Crystal record: Na2BiInS4 (P2/m)

This crystal was derived from Na2BiInSe4 (P2/m) by replacing Se by S.

Structure relaxed by r2SCAN in a DFT program. Relaxed separately: the hybrid HSE06, PBEsol and the machine-learned potential SevenNet-0.

Computing times, on virtual CPUs of a shared Intel Xeon server
Method | k-points | One run
r2SCAN | 4×7×4 | 2.6 min on 1 CPU
PBEsol | 4×7×4 | 58 s on 1 CPU
r2SCAN+rVV10+SOC | 4×7×4 | 1.8 min on 2 CPUs
HSE06 | 3×4×3 | 2.1 min on 1 CPU
HSE12s | 3×4×3 | 2.2 min on 1 CPU
SevenNet-0 | n/a | under 1 s on 1 CPU
One run is the wall time to compute the 8-atom cell from scratch, at fixed geometry with those k-points, plus any analysis of its bands, orbitals and charges, which differs between methods. Semilocal runs correct the energies, forces and stresses of HSE06 and HSE12s for a coarse k-mesh, and a single run's time leaves them out.

Spin-orbit coupling is left out of the properties listed below, though the crystal holds Bi. The formation energy's elemental references include the S8 molecule. The HSE06 k-mesh is coarse, which can put its gap about 0.05 eV off.

The crystal is monoclinic (P2/m). Its primitive cell in extended XYZ format, in Å:
8
Lattice="6.8426 0 0.0016 0 3.9311 0 -2.2682 0 6.6959" pbc="T T T"
Na 0 0 0
Na 3.421 1.966 0.001
S 0.116 0 4.912
S 4.458 0 1.786
S 1.241 1.966 1.848
S 3.333 1.966 4.85
In 2.287 0 3.349
Bi -1.134 1.966 3.348

Na has 6 S at 2.85 to 2.98 Å; In has 6 S at 2.67 to 2.69 Å; Bi has 6 S at 2.81 Å.

Band gap (eV): r2SCAN gives 1.53, HSE06 gives 1.89, PBEsol gives 1.07
Formation energy (eV/atom): r2SCAN gives −0.992, HSE06 gives −0.878, PBEsol gives −0.838, SevenNet-0 gives −0.803
Volume per atom (Å³): r2SCAN gives 22.52, HSE06 gives 22.52, PBEsol gives 22.17, SevenNet-0 gives 23.10
Mean static permittivity: PBEsol gives 23.9
Bulk modulus (GPa): PBEsol gives 46, SevenNet-0 gives 43
Harmonic-mean electron mass (m_e): r2SCAN gives 0.270, HSE06 gives 0.258, PBEsol gives 0.238
Harmonic-mean hole mass (m_e): r2SCAN gives 0.87, HSE06 gives 0.81, PBEsol gives 0.82
Long-wavelength refractive index: PBEsol gives 2.72

In r2SCAN the gap is indirect; the valence edge is mainly S p.

At 0 K, r2SCAN finds no imaginary vibration at the zone centre.